Mn2AlC2 (Cmmm)

Mn2AlC2 was derived from Mn2AlB2 (Cmmm) by replacing B by C.

We optimised the atoms and lattice with plane-wave PBE in Quantum ESPRESSO, keeping the symmetry. We then ran r2SCAN (VASP) and PBEsol (GPAW) on the result. For comparison we relaxed it with the machine-learned potential MACE-MPA-0.

Computing times, on virtual CPUs of a shared server
Method | k-points | One run
PBE (Quantum ESPRESSO) | 13×13×13 | 4.6 min on 8 CPUs
PBEsol (GPAW) | 13×13×13 | not given
r2SCAN (VASP) | 13×13×13 | not given
MACE-MPA-0 | n/a | under 1 s on 1 CPU
One run is the wall time to compute the 5-atom cell from scratch, at fixed geometry with those k-points, plus any analysis of its bands, orbitals and charges, which differs between methods.

The cell's proportions changed by 29% as it relaxed. A machine-learned potential finds that this structure, once disturbed, distorts and gains at least 341 meV per atom. The density of states is a broadened average over interpolated bands, and can be 20% or more from the value at the Fermi level itself. The formation energy's elemental references include diamond-cubic C and antiferromagnetic fcc Mn. The spins were started parallel, and another order may lie lower.

Method | Formation energy (eV/atom) | Spin moment per atom (μB) | Volume per atom (Å³) | Density of states at E_F (states/eV per atom)
PBE | 0.395 | 0.16 | 9.08 | 0.68
MACE-MPA-0 | 0.242 | n/a | 8.58 | n/a
r2SCAN | n/a | 0.81 | n/a | 0.60
PBEsol | n/a | 0.10 | n/a | 0.70

It has no band gap in PBE, and the states at the Fermi level are mainly Mn d.

At 0 K, MACE-MPA-0 finds it unstable, with imaginary vibration at the zone centre (down to 274i cm⁻¹). In PBE it is unstable against its elements.

The crystal is orthorhombic, Cmmm (No. 65), with a = 2.603 Å, b = 12.840 Å, c = 2.717 Å. Its sites are C 4i (0, 0.2135, 0); Al 2a (0, 0, 0); Mn 4j (0, 0.3504, 1/2).